La2ZnTiO6 (P4/mmm)

La2ZnTiO6 was modelled from La2NiVO6 (P4/mmm; itself made from LaVO3 by substitution) by replacing Ni by Cu, then replacing Cu by Zn, then replacing V by Ti.

How was it computed?
The geometry is from PBEsol (GPAW, 800 eV cutoff) under symmetry constraints. Values from the machine-learned potential PET-OMat-S follow a separate relaxation.

Computing times, on virtual CPUs of a shared server
Method | k-points | One run
PBEsol (GPAW) | 8×8×4 | 7.6 min on 8 CPUs
HSE06 (VASP) | 4×4×2 | not given
PET-OMat-S | n/a | under 1 s on 1 CPU
One run is the wall time to compute the 10-atom cell from scratch, at fixed geometry with those k-points, plus any analysis of its bands, orbitals and charges, which differs between methods.

A machine-learned potential finds that this structure, once disturbed, distorts and gains at least 108 meV per atom. The density of states is a broadened average over interpolated bands, and can be 20% or more from the value at the Fermi level itself.

Where are the atoms?
The crystal is tetragonal (P4/mmm). Its primitive cell in extended XYZ format, in Å:
10
Lattice="3.8946 0 0 0 3.8946 0 0 0 7.9258" pbc="T T T"
O 0 0 2.063
O 1.947 0 0
O 0 1.947 0
O 0 0 5.863
O 1.947 0 3.963
O 0 1.947 3.963
Ti 0 0 3.963
Zn 0 0 0
La 1.947 1.947 1.792
La 1.947 1.947 6.133

What does the calculation predict?
Formation energy (eV/atom): PBEsol gives −2.927
Volume per atom (Å³): PBEsol gives 12.02, PET-OMat-S gives 12.47
Density of states at E_F (states/eV per atom): PBEsol gives 0.05

It has no band gap in PBEsol, and the states at the Fermi level are mainly Ti d, O p and Zn d.

What has been measured?
A sample of this composition has been made, with a cell that fits P21/c (quoted by Khamoushi, 2015).

What is known of its stability?
At 0 K, PET-OMat-S finds it unstable, with imaginary vibration at the zone centre (down to 156i cm⁻¹).